Relaxed structures: TiSi2

The amount of Mo in TiSi2 was varied, by putting it in place of one Ti atom in cells of 30 and 12 atoms. In each cell the atoms and the lattice relaxed.

TiSi2 (Cmcm), relaxed in r2SCAN+D3(BJ):
{"group": "Cmcm", "cell": {"a": 3.507, "b": 13.362, "c": 3.547}, "sites": [["Si", "4c", 0, 0.2497, 0.25], ["Si", "4c", 0, 0.441, 0.75], ["Ti", "4c", 0, 0.1026, 0.75]]}

TiSi2 (Cmcm), relaxed in HSE06:
{"group": "Cmcm", "cell": {"a": 3.518, "b": 13.441, "c": 3.555}, "sites": [["Si", "4c", 0, 0.2499, 0.25], ["Si", "4c", 0, 0.4407, 0.75], ["Ti", "4c", 0, 0.1031, 0.75]]}

Mo substituting for Ti in TiSi2 (Cmcm), 10% Mo, relaxed in r2SCAN:
30
Lattice="1.7583 -6.7433 3.5708 -1.7583 -6.7433 -3.5708 7.0322 0 -3.5704" pbc="T T T"
Si 5.261 -10.083 -4.46
Si 3.52 -7.52 -4.46
Ti 5.28 -5.358 -4.467
Si 5.277 -12.708 -2.681
Si 3.516 -10.118 -2.678
Si 7.032 -10.106 -2.666
Ti 1.753 -8.14 -2.679
Ti 5.279 -8.14 -2.677
Si -0.004 -5.967 -2.684
Si 7.036 -5.967 -2.672
Si 3.516 -5.941 -2.678
Si 1.756 -3.384 -2.673
Si 5.276 -3.384 -2.683
Ti 3.516 -1.394 -2.678
Ti 7.032 -1.4 -2.684
Ti 3.504 -12.096 -0.9
Mo 0 -12.02 -0.893
Si 1.771 -10.083 -0.895
Si 5.274 -10.118 -0.896
Si 7.032 -7.566 -0.89
Si 0 -7.531 -0.893
Si 3.512 -7.52 -0.896
Ti 1.752 -5.358 -0.889
Ti 5.286 -5.353 -0.885
Si 0 -3.381 -0.893
Si 3.516 -3.375 -0.889
Si 1.758 -0.822 -0.895
Ti 1.759 -8.143 0.899
Si 3.514 -5.964 0.896
Si 1.758 -3.362 0.881

Mo substituting for Ti in TiSi2 (Cmcm), 10% Mo, relaxed in PBEsol:
30
Lattice="1.7523 -6.6624 3.5637 -1.7523 -6.6624 -3.5637 7.0086 0 -3.5634" pbc="T T T"
Si 5.245 -9.959 -4.452
Si 3.508 -7.454 -4.45
Ti 5.261 -5.301 -4.457
Si 5.257 -12.536 -2.673
Si 3.504 -9.997 -2.673
Si 7.008 -9.984 -2.659
Ti 1.747 -8.032 -2.674
Ti 5.262 -8.032 -2.671
Si -0.002 -5.876 -2.676
Si 7.01 -5.876 -2.669
Si 3.504 -5.849 -2.673
Si 1.75 -3.344 -2.667
Si 5.259 -3.344 -2.678
Ti 3.504 -1.366 -2.673
Ti 7.008 -1.372 -2.679
Ti 3.492 -11.957 -0.896
Mo 0 -11.891 -0.891
Si 1.764 -9.959 -0.893
Si 5.255 -9.996 -0.893
Si 0 -7.466 -0.891
Si 3.501 -7.454 -0.895
Si 7.006 -7.497 -0.888
Ti 1.747 -5.301 -0.889
Ti 5.269 -5.295 -0.885
Si 0 -3.339 -0.891
Si 3.506 -3.333 -0.888
Si 1.754 -0.835 -0.894
Ti 1.753 -8.034 0.898
Si 3.504 -5.874 0.891
Si 1.753 -3.321 0.878

Mo substituting for Ti in TiSi2 (Cmcm), 10% Mo, relaxed in r2SCAN+D3(BJ):
30
Lattice="1.7478 -6.6671 3.554 -1.7478 -6.6671 -3.554 6.9909 0 -3.5539" pbc="T T T"
Si 5.23 -9.967 -4.44
Si 3.499 -7.444 -4.438
Ti 5.248 -5.303 -4.447
Si 5.243 -12.558 -2.666
Si 3.495 -10.004 -2.665
Si 6.991 -9.99 -2.652
Ti 1.743 -8.04 -2.667
Ti 5.248 -8.04 -2.664
Si -0.001 -5.892 -2.669
Si 3.495 -5.865 -2.665
Si 6.992 -5.892 -2.662
Si 1.746 -3.346 -2.66
Si 5.245 -3.346 -2.671
Ti 3.495 -1.37 -2.665
Ti 6.99 -1.375 -2.672
Ti 3.483 -11.965 -0.894
Mo 0 -11.897 -0.888
Si 1.76 -9.967 -0.891
Si 5.242 -10.003 -0.892
Si 0 -7.457 -0.888
Si 6.989 -7.49 -0.886
Si 3.492 -7.444 -0.893
Ti 1.743 -5.303 -0.884
Ti 5.256 -5.298 -0.882
Si 0 -3.34 -0.888
Si 3.497 -3.336 -0.885
Si 1.749 -0.823 -0.891
Ti 1.748 -8.042 0.895
Si 3.495 -5.89 0.889
Si 1.748 -3.323 0.875

Mo substituting for Ti in TiSi2 (Cmcm), 10% Mo, relaxed in HSE06:
30
Lattice="1.7526 -6.7046 3.5615 -1.7526 -6.7046 -3.5615 7.0109 0 -3.5616" pbc="T T T"
Ti 5.263 -5.331 -4.459
Si 5.245 -10.027 -4.449
Si 3.508 -7.488 -4.449
Si 5.259 -12.619 -2.674
Si 3.505 -10.058 -2.671
Si 7.011 -10.047 -2.659
Ti 1.748 -8.092 -2.672
Ti 5.263 -8.092 -2.671
Si -0.003 -5.917 -2.676
Si 3.505 -5.892 -2.671
Si 7.014 -5.917 -2.666
Si 1.75 -3.363 -2.665
Si 5.261 -3.363 -2.677
Ti 3.505 -1.384 -2.671
Ti 7.01 -1.389 -2.679
Mo 0 -11.952 -0.89
Ti 3.491 -12.029 -0.897
Si 5.257 -10.062 -0.895
Si 1.766 -10.027 -0.893
Si 0 -7.499 -0.89
Si 3.503 -7.488 -0.894
Si 7.01 -7.536 -0.888
Ti 1.748 -5.331 -0.883
Ti 5.273 -5.325 -0.884
Si 0 -3.364 -0.89
Si 3.507 -3.358 -0.886
Si 1.753 -0.832 -0.893
Ti 1.753 -8.094 0.898
Si 3.504 -5.915 0.893
Si 1.753 -3.342 0.878

Mo substituting for Ti in TiSi2 (Cmcm), 25% Mo, relaxed in r2SCAN:
12
Lattice="-3.5097 -0.0023 -3.566 3.5097 0.0023 -3.566 -1.7592 -6.7445 0" pbc="T T T"
Ti -0.005 -1.405 -6.251
Si -1.754 -3.37 -6.229
Ti -1.762 -5.349 -4.458
Si -3.502 -3.356 -4.458
Si -0.012 -3.364 -4.458
Si -1.747 -0.808 -4.458
Si 1.737 -0.818 -4.458
Si -3.512 -5.971 -2.671
Si -0.002 -5.968 -2.678
Si -1.754 -3.37 -2.686
Ti -0.005 -1.405 -2.664
Mo -1.748 -5.286 -0.892

Mo substituting for Ti in TiSi2 (Cmcm), 25% Mo, relaxed in PBEsol:
12
Lattice="-3.5004 -0.0022 -3.5597 3.5004 0.0022 -3.5597 -1.7545 -6.6647 0" pbc="T T T"
Si -1.75 -3.33 -6.217
Ti -0.005 -1.376 -6.24
Ti -1.759 -5.295 -4.45
Si -3.493 -3.312 -4.45
Si -0.012 -3.322 -4.45
Si -1.74 -0.82 -4.45
Si 1.731 -0.836 -4.45
Si -3.502 -5.881 -2.664
Si -0.002 -5.878 -2.675
Si -1.75 -3.33 -2.683
Ti -0.005 -1.376 -2.659
Mo -1.741 -5.235 -0.89

Mo substituting for Ti in TiSi2 (Cmcm), 25% Mo, relaxed in r2SCAN+D3(BJ):
12
Lattice="-3.4891 -0.0022 -3.5516 3.4891 0.0022 -3.5516 -1.7487 -6.6681 0" pbc="T T T"
Si -1.744 -3.331 -6.202
Ti -0.005 -1.379 -6.226
Ti -1.751 -5.293 -4.439
Si -3.481 -3.314 -4.439
Si -0.012 -3.322 -4.439
Si -1.735 -0.81 -4.439
Si 1.727 -0.821 -4.439
Si -3.491 -5.899 -2.66
Si -0.002 -5.897 -2.668
Si -1.744 -3.331 -2.677
Ti -0.005 -1.379 -2.653
Mo -1.738 -5.236 -0.888

Mo substituting for Ti in TiSi2 (Cmcm), 25% Mo, relaxed in HSE06:
12
Lattice="-3.4972 -0.0023 -3.5585 3.4972 0.0023 -3.5585 -1.7529 -6.7033 0" pbc="T T T"
Si -1.748 -3.347 -6.215
Ti -0.006 -1.391 -6.239
Ti -1.755 -5.317 -4.448
Si -3.49 -3.337 -4.448
Si -0.011 -3.346 -4.448
Si -1.742 -0.82 -4.448
Si 1.731 -0.83 -4.448
Si -3.499 -5.923 -2.666
Si -0.002 -5.92 -2.672
Si -1.748 -3.347 -2.681
Ti -0.006 -1.391 -2.658
Mo -1.741 -5.253 -0.89
